Relaxed structures: ScRhIn5

A uniaxial stress strained ScRhIn5 along [100]. Positive strain is tensile. Indices refer to the conventional cell of the ordered crystal (P4/mmm). The atoms and the rest of the lattice relaxed, so that the only stress is the imposed one.

ScRhIn5 (P4/mmm), -0.5% uniaxial strain along [100], relaxed in r2SCAN (VASP):
{"group": "Pmmm", "cell": {"a": 4.553, "b": 4.579, "c": 7.318}, "sites": [["In", "1f", 0.5, 0.5, 0], ["In", "2r", 0, 0.5, 0.2955], ["In", "2s", 0.5, 0, 0.2949], ["Rh", "1c", 0, 0, 0.5], ["Sc", "1a", 0, 0, 0]]}

ScRhIn5 (P4/mmm), -0.5% uniaxial strain along [100], relaxed in PBEsol (VASP):
{"group": "Pmmm", "cell": {"a": 4.517, "b": 4.543, "c": 7.258}, "sites": [["In", "1f", 0.5, 0.5, 0], ["In", "2r", 0, 0.5, 0.2946], ["In", "2s", 0.5, 0, 0.294], ["Rh", "1c", 0, 0, 0.5], ["Sc", "1a", 0, 0, 0]]}

ScRhIn5 (P4/mmm), +0.5% uniaxial strain along [100], relaxed in r2SCAN (VASP):
{"group": "Pmmm", "cell": {"a": 4.573, "b": 4.599, "c": 7.29}, "sites": [["In", "1f", 0.5, 0.5, 0], ["In", "2r", 0, 0.5, 0.2955], ["In", "2s", 0.5, 0, 0.2949], ["Rh", "1c", 0, 0, 0.5], ["Sc", "1a", 0, 0, 0]]}

ScRhIn5 (P4/mmm), +0.5% uniaxial strain along [100], relaxed in PBEsol (VASP):
{"group": "Pmmm", "cell": {"a": 4.537, "b": 4.562, "c": 7.23}, "sites": [["In", "1f", 0.5, 0.5, 0], ["In", "2r", 0, 0.5, 0.2946], ["In", "2s", 0.5, 0, 0.294], ["Rh", "1c", 0, 0, 0.5], ["Sc", "1a", 0, 0, 0]]}

ScRhIn5 (P4/mmm), +1% uniaxial strain along [100], relaxed in r2SCAN (VASP):
{"group": "Pmmm", "cell": {"a": 4.571, "b": 4.622, "c": 7.277}, "sites": [["In", "1f", 0.5, 0.5, 0], ["In", "2r", 0, 0.5, 0.2957], ["In", "2s", 0.5, 0, 0.2946], ["Rh", "1c", 0, 0, 0.5], ["Sc", "1a", 0, 0, 0]]}

ScRhIn5 (P4/mmm), +1% uniaxial strain along [100], relaxed in PBEsol (VASP):
{"group": "Pmmm", "cell": {"a": 4.534, "b": 4.585, "c": 7.217}, "sites": [["In", "1f", 0.5, 0.5, 0], ["In", "2r", 0, 0.5, 0.2949], ["In", "2s", 0.5, 0, 0.2937], ["Rh", "1c", 0, 0, 0.5], ["Sc", "1a", 0, 0, 0]]}

ScRhIn5 (P4/mmm), +1% uniaxial strain along [100], other dimensions held, relaxed in r2SCAN (VASP):
{"group": "Pmmm", "cell": {"a": 4.576, "b": 4.622, "c": 7.304}, "sites": [["In", "1f", 0.5, 0.5, 0], ["In", "2r", 0, 0.5, 0.2959], ["In", "2s", 0.5, 0, 0.2949], ["Rh", "1c", 0, 0, 0.5], ["Sc", "1a", 0, 0, 0]]}

ScRhIn5 (P4/mmm), +1% uniaxial strain along [100], other dimensions held, relaxed in PBEsol (VASP):
{"group": "Pmmm", "cell": {"a": 4.54, "b": 4.585, "c": 7.243}, "sites": [["In", "1f", 0.5, 0.5, 0], ["In", "2r", 0, 0.5, 0.295], ["In", "2s", 0.5, 0, 0.294], ["Rh", "1c", 0, 0, 0.5], ["Sc", "1a", 0, 0, 0]]}
